Relaxed structures: Pt4AgZn5

One point defect at a time was put into Pt4AgZn5: Zn vacancy (site 2 of 3); Ag vacancy; Pt vacancy (site 2 of 2). The perfect cell has 40 atoms. Its lattice was held, and the atoms relaxed.

A neutral Zn vacancy (site 2 of 3) in Pt4AgZn5 (P4/mmm), 40-atom cell, relaxed in r2SCAN:
{"group": "I4mm", "cell": {"a": 5.712, "c": 35.456}, "sites": [["Ag", "8c", 0.2489, 0.2489, 0.2518], ["Pt", "8c", 0.2456, 0.2456, 0.3516], ["Pt", "8c", 0.2492, 0.2492, 0.9501], ["Pt", "8c", 0.2496, 0.2496, 0.1479], ["Pt", "8c", 0.2498, 0.2498, 0.5489], ["Zn", "2a", 0, 0, 0.0979], ["Zn", "2a", 0, 0, 0.1969], ["Zn", "2a", 0, 0, 0.4011], ["Zn", "2a", 0, 0, 0.4993], ["Zn", "2a", 0, 0, 0.598], ["Zn", "2a", 0, 0, 0.6955], ["Zn", "2a", 0, 0, 0.8061], ["Zn", "2a", 0, 0, 0.8997], ["Zn", "2a", 0, 0, 0.9996], ["Zn", "4b", 0, 0.5, 0.098], ["Zn", "4b", 0, 0.5, 0.1961], ["Zn", "4b", 0, 0.5, 0.3055], ["Zn", "4b", 0, 0.5, 0.4011], ["Zn", "4b", 0, 0.5, 0.4995]]}

A neutral Zn vacancy (site 2 of 3) in Pt4AgZn5 (P4/mmm), 40-atom cell, relaxed in PBEsol:
{"group": "I4mm", "cell": {"a": 5.672, "c": 35.372}, "sites": [["Ag", "8c", 0.2487, 0.2487, 0.2518], ["Pt", "8c", 0.2457, 0.2457, 0.3512], ["Pt", "8c", 0.2492, 0.2492, 0.95], ["Pt", "8c", 0.2497, 0.2497, 0.1482], ["Pt", "8c", 0.2499, 0.2499, 0.549], ["Zn", "2a", 0, 0, 0.0981], ["Zn", "2a", 0, 0, 0.1974], ["Zn", "2a", 0, 0, 0.4009], ["Zn", "2a", 0, 0, 0.4993], ["Zn", "2a", 0, 0, 0.5982], ["Zn", "2a", 0, 0, 0.6964], ["Zn", "2a", 0, 0, 0.8054], ["Zn", "2a", 0, 0, 0.8995], ["Zn", "2a", 0, 0, 0.9995], ["Zn", "4b", 0, 0.5, 0.0982], ["Zn", "4b", 0, 0.5, 0.1968], ["Zn", "4b", 0, 0.5, 0.3047], ["Zn", "4b", 0, 0.5, 0.4008], ["Zn", "4b", 0, 0.5, 0.4995]]}

A neutral Ag vacancy in Pt4AgZn5 (P4/mmm), 40-atom cell, relaxed in r2SCAN:
{"group": "I4/mmm", "cell": {"a": 5.712, "c": 35.456}, "sites": [["Ag", "2b", 0, 0, 0.5], ["Ag", "4c", 0, 0.5, 0], ["Pt", "4e", 0, 0, 0.1008], ["Pt", "4e", 0, 0, 0.2006], ["Pt", "4e", 0, 0, 0.2994], ["Pt", "4e", 0, 0, 0.3974], ["Pt", "8g", 0, 0.5, 0.1012], ["Pt", "8g", 0, 0.5, 0.2006], ["Zn", "8f", 0.25, 0.25, 0.25], ["Zn", "16m", 0.249, 0.249, 0.1515], ["Zn", "16m", 0.2491, 0.2491, 0.0534]]}

A neutral Ag vacancy in Pt4AgZn5 (P4/mmm), 40-atom cell, relaxed in PBEsol:
{"group": "I4/mmm", "cell": {"a": 5.672, "c": 35.372}, "sites": [["Ag", "2b", 0, 0, 0.5], ["Ag", "4c", 0, 0.5, 0], ["Pt", "4e", 0, 0, 0.1008], ["Pt", "4e", 0, 0, 0.2005], ["Pt", "4e", 0, 0, 0.2995], ["Pt", "4e", 0, 0, 0.3979], ["Pt", "8g", 0, 0.5, 0.101], ["Pt", "8g", 0, 0.5, 0.2005], ["Zn", "8f", 0.25, 0.25, 0.25], ["Zn", "16m", 0.2482, 0.2482, 0.0528], ["Zn", "16m", 0.2494, 0.2494, 0.1512]]}

A neutral Pt vacancy (site 2 of 2) in Pt4AgZn5 (P4/mmm), 40-atom cell, relaxed in r2SCAN:
{"group": "I4mm", "cell": {"a": 5.712, "c": 35.456}, "sites": [["Ag", "2a", 0, 0, 0.0002], ["Ag", "2a", 0, 0, 0.5008], ["Ag", "4b", 0, 0.5, 0.0002], ["Pt", "2a", 0, 0, 0.1054], ["Pt", "2a", 0, 0, 0.2967], ["Pt", "2a", 0, 0, 0.3962], ["Pt", "2a", 0, 0, 0.6028], ["Pt", "2a", 0, 0, 0.7011], ["Pt", "2a", 0, 0, 0.7987], ["Pt", "2a", 0, 0, 0.8971], ["Pt", "4b", 0, 0.5, 0.1044], ["Pt", "4b", 0, 0.5, 0.2012], ["Pt", "4b", 0, 0.5, 0.2975], ["Pt", "4b", 0, 0.5, 0.3966], ["Zn", "8c", 0.2473, 0.2473, 0.1538], ["Zn", "8c", 0.2476, 0.2476, 0.2487], ["Zn", "8c", 0.248, 0.248, 0.0561], ["Zn", "8c", 0.2493, 0.2493, 0.4446], ["Zn", "8c", 0.2497, 0.2497, 0.3468]]}

A neutral Pt vacancy (site 2 of 2) in Pt4AgZn5 (P4/mmm), 40-atom cell, relaxed in PBEsol:
{"group": "I4mm", "cell": {"a": 5.672, "c": 35.372}, "sites": [["Ag", "2a", 0, 0, 0.0003], ["Ag", "2a", 0, 0, 0.5006], ["Ag", "4b", 0, 0.5, 0.0002], ["Pt", "2a", 0, 0, 0.1046], ["Pt", "2a", 0, 0, 0.2972], ["Pt", "2a", 0, 0, 0.3966], ["Pt", "2a", 0, 0, 0.6031], ["Pt", "2a", 0, 0, 0.701], ["Pt", "2a", 0, 0, 0.7985], ["Pt", "2a", 0, 0, 0.8972], ["Pt", "4b", 0, 0.5, 0.1042], ["Pt", "4b", 0, 0.5, 0.2011], ["Pt", "4b", 0, 0.5, 0.2976], ["Pt", "4b", 0, 0.5, 0.3968], ["Zn", "8c", 0.2463, 0.2463, 0.1537], ["Zn", "8c", 0.2469, 0.2469, 0.2486], ["Zn", "8c", 0.2491, 0.2491, 0.0555], ["Zn", "8c", 0.2495, 0.2495, 0.4453], ["Zn", "8c", 0.25, 0.25, 0.347]]}
